Relaxed structures: Ga8NP7

One point defect at a time was put into Ga8NP7: P vacancy (site 3 of 3); Ga-on-P antisite (site 3 of 3). The perfect cell has 32 atoms. Its lattice was held, and the atoms relaxed.

Ga8NP7 (R3), relaxed in r2SCAN+rVV10:
{"group": "R3", "cell": {"a": 9.21, "c": 11.364}, "sites": [["Ga", "3a", 0, 0, 0.153], ["Ga", "3a", 0, 0, 0.8317], ["Ga", "9b", 0.0346, 0.2341, 0.6203], ["Ga", "9b", 0.1103, 0.7168, 0.0467], ["N", "3a", 0, 0, 0.6571], ["P", "3a", 0, 0, 0.3563], ["P", "9b", 0.0168, 0.267, 0.1227], ["P", "9b", 0.0949, 0.6975, 0.5442]]}

Ga8NP7 (R3), relaxed in HSE06:
{"group": "R3", "cell": {"a": 9.238, "c": 11.409}, "sites": [["Ga", "3a", 0, 0, 0.1538], ["Ga", "3a", 0, 0, 0.831], ["Ga", "9b", 0.0357, 0.2337, 0.6204], ["Ga", "9b", 0.1113, 0.7187, 0.0464], ["N", "3a", 0, 0, 0.6571], ["P", "3a", 0, 0, 0.3567], ["P", "9b", 0.0157, 0.2669, 0.1233], ["P", "9b", 0.0946, 0.6972, 0.5437]]}

Ga8NP7 (R3), relaxed in HISS:
{"group": "R3", "cell": {"a": 9.184, "c": 11.339}, "sites": [["Ga", "3a", 0, 0, 0.1538], ["Ga", "3a", 0, 0, 0.8309], ["Ga", "9b", 0.0358, 0.2341, 0.6207], ["Ga", "9b", 0.1108, 0.7175, 0.0465], ["N", "3a", 0, 0, 0.6572], ["P", "3a", 0, 0, 0.3559], ["P", "9b", 0.0175, 0.2676, 0.1229], ["P", "9b", 0.095, 0.6978, 0.5441]]}

A neutral P vacancy (site 3 of 3) in Ga8NP7 (R3), 32-atom cell, relaxed in r2SCAN:
31
Lattice="-4.6192 8.0007 0 4.6192 8.0007 0 4.6192 2.6669 -7.6016" pbc="T T T"
P 4.599 7.96 -7.338
Ga 2.218 8.421 -7.16
Ga 5.501 5.744 -7.104
Ga 6.093 9.784 -6.984
P 3.567 4.779 -6.244
P 2.397 10.493 -6.174
P 3.322 16.643 -6.219
Ga -0.023 10.653 -5.767
Ga 4.654 13.304 -5.703
P 1.356 7.291 -5.18
P 2.296 13.586 -5.178
P 5.685 11.272 -5.066
Ga 3.611 6.816 -4.952
Ga 3.925 9.977 -4.299
Ga 2.103 15.756 -4.313
N 4.708 8.087 -3.969
P -0.14 10.766 -3.466
Ga 1.492 12.433 -3.274
Ga 0.726 8.536 -3.218
Ga 2.202 3.577 -2.836
P -1.07 7.368 -2.365
P 3.244 11.267 -2.361
Ga 0.102 5.178 -2.12
Ga 4.578 7.951 -1.983
P 1.403 1.826 -1.403
P 2.248 8.101 -1.425
P 0.779 13.77 -1.441
Ga -0.886 12.317 -0.583
Ga -1.229 9.006 -0.496
Ga 2.003 10.255 -0.536
N 0.047 10.546 -0.078

A neutral P vacancy (site 3 of 3) in Ga8NP7 (R3), 32-atom cell, relaxed in PBEsol:
31
Lattice="-4.591 7.9518 0 4.591 7.9518 0 4.591 2.6506 -7.5704" pbc="T T T"
P 4.566 7.908 -7.305
Ga 5.458 5.696 -7.082
Ga 2.204 8.38 -7.143
Ga 6.053 9.727 -6.95
P 3.512 4.731 -6.202
P 3.322 16.514 -6.196
P 2.398 10.454 -6.132
Ga -0.014 10.579 -5.753
Ga 4.625 13.23 -5.668
P 1.32 7.269 -5.173
P 2.282 13.496 -5.164
P 5.682 11.217 -5.044
Ga 3.584 6.781 -4.942
Ga 3.913 9.911 -4.276
Ga 2.08 15.672 -4.293
N 4.681 8.041 -3.952
P -0.147 10.704 -3.442
Ga 1.506 12.345 -3.26
Ga 0.703 8.488 -3.204
Ga 2.197 3.579 -2.825
P -1.099 7.309 -2.338
P 3.264 11.18 -2.329
Ga 0.118 5.169 -2.137
Ga 4.544 7.9 -1.966
P 1.394 1.81 -1.418
P 2.225 8.034 -1.428
P 0.774 13.684 -1.445
Ga -0.893 12.235 -0.582
Ga -1.204 8.951 -0.487
Ga 1.984 10.195 -0.532
N 0.045 10.486 -0.078

A neutral P vacancy (site 3 of 3) in Ga8NP7 (R3), 32-atom cell, relaxed in r2SCAN+rVV10:
31
Lattice="-4.6051 7.9763 0 4.6051 7.9763 0 4.6051 2.6588 -7.576" pbc="T T T"
P 4.589 7.936 -7.323
Ga 5.485 5.732 -7.081
Ga 2.219 8.386 -7.136
Ga 6.072 9.758 -6.962
P 3.553 4.761 -6.221
P 2.392 10.46 -6.153
P 3.314 16.589 -6.201
Ga -0.019 10.618 -5.755
Ga 4.638 13.262 -5.68
P 1.348 7.267 -5.16
P 2.289 13.545 -5.161
P 5.67 11.236 -5.049
Ga 3.593 6.774 -4.908
Ga 3.909 9.941 -4.284
Ga 2.093 15.714 -4.299
N 4.692 8.059 -3.954
P -0.144 10.735 -3.454
Ga 1.486 12.396 -3.264
Ga 0.723 8.516 -3.207
Ga 2.198 3.577 -2.828
P -1.072 7.344 -2.357
P 3.24 11.234 -2.352
Ga 0.107 5.171 -2.126
Ga 4.566 7.929 -1.968
P 1.4 1.823 -1.402
P 2.242 8.074 -1.423
P 0.777 13.729 -1.435
Ga -0.888 12.282 -0.581
Ga -1.221 8.977 -0.494
Ga 1.995 10.23 -0.535
N 0.045 10.517 -0.08

A neutral P vacancy (site 3 of 3) in Ga8NP7 (R3), 32-atom cell, relaxed in HSE06:
31
Lattice="-4.6189 8.0002 0 4.6189 8.0002 0 4.6189 2.6667 -7.6062" pbc="T T T"
P 4.592 7.964 -7.332
Ga 2.208 8.434 -7.175
Ga 5.496 5.741 -7.119
Ga 6.1 9.782 -6.988
P 3.561 4.783 -6.241
P 2.403 10.501 -6.173
P 3.329 16.636 -6.217
Ga -0.017 10.656 -5.766
Ga 4.655 13.308 -5.705
P 1.356 7.299 -5.19
P 2.296 13.587 -5.187
P 5.685 11.273 -5.074
Ga 3.617 6.83 -4.97
Ga 3.932 9.969 -4.299
Ga 2.095 15.755 -4.313
N 4.709 8.088 -3.972
P -0.139 10.766 -3.46
Ga 1.507 12.425 -3.278
Ga 0.715 8.531 -3.223
Ga 2.2 3.563 -2.86
P -1.082 7.363 -2.356
P 3.258 11.254 -2.352
Ga 0.106 5.18 -2.116
Ga 4.574 7.95 -1.989
P 1.402 1.821 -1.411
P 2.244 8.103 -1.428
P 0.77 13.764 -1.449
Ga -0.885 12.309 -0.568
Ga -1.224 9.015 -0.494
Ga 1.995 10.255 -0.529
N 0.048 10.543 -0.073

A neutral Ga-on-P antisite (site 3 of 3) in Ga8NP7 (R3), 32-atom cell, relaxed in r2SCAN:
32
Lattice="-4.6192 8.0007 0 4.6192 8.0007 0 4.6192 2.6669 -7.6016" pbc="T T T"
P 4.61 8.017 -7.395
Ga 5.417 5.853 -7.052
Ga 2.311 8.41 -7.082
Ga 6.125 9.768 -6.989
P 3.541 4.782 -6.258
P 2.391 10.529 -6.19
P 3.353 16.673 -6.189
Ga -0.006 10.686 -5.822
Ga 4.645 13.354 -5.706
P 1.418 7.248 -5.211
P 2.287 13.612 -5.184
P 5.604 11.239 -5.14
Ga 3.467 6.433 -4.374
Ga 3.88 9.9 -4.336
Ga 2.041 15.783 -4.34
N 4.684 8.075 -3.965
P -0.029 10.723 -3.504
Ga 0.728 8.478 -3.295
Ga 1.48 12.49 -3.251
Ga 2.304 3.082 -3.171
P -1.133 7.472 -2.389
P 3.227 11.252 -2.399
Ga 2.394 5.525 -2.333
Ga -0.088 5.268 -2.137
Ga 4.672 7.996 -1.982
P 2.297 7.973 -1.51
P 1.376 1.934 -1.353
P 0.924 13.829 -1.386
Ga -1.258 9.052 -0.51
Ga 1.99 10.274 -0.538
Ga -0.79 12.41 -0.545
N 0.045 10.573 -0.088

A neutral Ga-on-P antisite (site 3 of 3) in Ga8NP7 (R3), 32-atom cell, relaxed in PBEsol:
32
Lattice="-4.591 7.9518 0 4.591 7.9518 0 4.591 2.6506 -7.5704" pbc="T T T"
P 4.584 7.973 -7.384
Ga 2.291 8.362 -7.06
Ga 5.384 5.819 -7.023
Ga 6.101 9.712 -6.97
P 3.495 4.75 -6.217
P 2.38 10.489 -6.154
P 3.361 16.547 -6.162
Ga -0.004 10.622 -5.796
Ga 4.619 13.274 -5.665
P 1.409 7.206 -5.186
P 2.277 13.526 -5.167
P 5.582 11.172 -5.133
Ga 3.477 6.395 -4.363
Ga 3.85 9.827 -4.327
Ga 2.029 15.71 -4.323
N 4.658 8.025 -3.956
P -0.03 10.659 -3.468
Ga 0.711 8.424 -3.276
Ga 2.279 3.072 -3.161
Ga 1.478 12.421 -3.239
P -1.161 7.407 -2.365
P 3.227 11.161 -2.385
Ga 2.403 5.506 -2.319
Ga -0.083 5.227 -2.167
Ga 4.641 7.954 -1.968
P 2.281 7.934 -1.509
P 0.897 13.745 -1.383
P 1.359 1.921 -1.349
Ga -1.236 8.992 -0.502
Ga 1.97 10.226 -0.535
Ga -0.812 12.304 -0.531
N 0.041 10.506 -0.082

A neutral Ga-on-P antisite (site 3 of 3) in Ga8NP7 (R3), 32-atom cell, relaxed in r2SCAN+rVV10:
32
Lattice="-4.6051 7.9763 0 4.6051 7.9763 0 4.6051 2.6588 -7.576" pbc="T T T"
P 4.598 7.993 -7.372
Ga 2.305 8.379 -7.06
Ga 5.405 5.836 -7.029
Ga 6.104 9.744 -6.965
P 3.528 4.767 -6.236
P 2.384 10.498 -6.169
P 3.346 16.62 -6.171
Ga -0.004 10.653 -5.806
Ga 4.631 13.314 -5.681
P 1.414 7.225 -5.191
P 2.282 13.57 -5.166
P 5.587 11.206 -5.122
Ga 3.464 6.409 -4.361
Ga 3.864 9.865 -4.322
Ga 2.035 15.74 -4.326
N 4.669 8.049 -3.954
P -0.03 10.69 -3.488
Ga 0.728 8.456 -3.284
Ga 2.296 3.078 -3.158
Ga 1.473 12.454 -3.241
P -1.132 7.446 -2.381
P 3.218 11.215 -2.392
Ga 2.388 5.511 -2.326
Ga -0.087 5.25 -2.139
Ga 4.659 7.973 -1.971
P 2.291 7.95 -1.505
P 0.917 13.786 -1.38
P 1.37 1.927 -1.348
Ga -1.249 9.022 -0.507
Ga 1.983 10.25 -0.536
Ga -0.796 12.367 -0.542
N 0.044 10.542 -0.088

A neutral Ga-on-P antisite (site 3 of 3) in Ga8NP7 (R3), 32-atom cell, relaxed in HSE06:
32
Lattice="-4.6189 8.0002 0 4.6189 8.0002 0 4.6189 2.6667 -7.6062" pbc="T T T"
P 4.613 8.022 -7.402
Ga 5.407 5.852 -7.063
Ga 2.315 8.424 -7.088
Ga 6.14 9.764 -6.993
P 3.532 4.781 -6.259
P 2.393 10.542 -6.186
P 3.368 16.661 -6.187
Ga -0.003 10.686 -5.818
Ga 4.644 13.358 -5.707
P 1.42 7.25 -5.217
P 2.285 13.611 -5.192
P 5.607 11.243 -5.148
Ga 3.475 6.439 -4.383
Ga 3.885 9.893 -4.341
Ga 2.034 15.78 -4.343
N 4.684 8.077 -3.97
P -0.032 10.723 -3.494
Ga 0.715 8.47 -3.304
Ga 1.485 12.49 -3.254
Ga 2.299 3.071 -3.18
P -1.144 7.468 -2.385
P 3.224 11.235 -2.394
Ga 2.4 5.543 -2.325
Ga -0.093 5.257 -2.146
Ga 4.672 7.995 -1.99
P 2.296 7.973 -1.518
P 1.37 1.934 -1.355
P 0.927 13.831 -1.387
Ga -1.258 9.058 -0.508
Ga 1.98 10.275 -0.531
Ga -0.782 12.397 -0.547
N 0.043 10.57 -0.085

A neutral Ga-on-P antisite (site 3 of 3) in Ga8NP7 (R3), 32-atom cell, relaxed in HISS:
32
Lattice="-4.5922 7.954 0 4.5922 7.954 0 4.5922 2.6513 -7.5595" pbc="T T T"
P 4.585 7.974 -7.356
Ga 5.383 5.821 -7.021
Ga 2.302 8.368 -7.044
Ga 6.093 9.711 -6.949
P 3.524 4.758 -6.226
P 2.379 10.467 -6.152
P 3.333 16.574 -6.152
Ga -0.003 10.624 -5.787
Ga 4.617 13.283 -5.676
P 1.413 7.208 -5.185
P 2.272 13.536 -5.157
P 5.568 11.177 -5.112
Ga 3.444 6.401 -4.353
Ga 3.861 9.837 -4.31
Ga 2.022 15.683 -4.313
N 4.655 8.029 -3.942
P -0.033 10.662 -3.484
Ga 0.72 8.429 -3.285
Ga 2.286 3.038 -3.162
Ga 1.472 12.418 -3.236
P -1.121 7.43 -2.376
P 3.197 11.178 -2.382
Ga 2.383 5.508 -2.31
Ga -0.09 5.227 -2.122
Ga 4.644 7.945 -1.977
P 2.283 7.931 -1.504
P 0.923 13.748 -1.377
P 1.368 1.917 -1.344
Ga -1.25 9.003 -0.503
Ga 1.973 10.217 -0.525
Ga -0.771 12.334 -0.545
N 0.044 10.511 -0.087
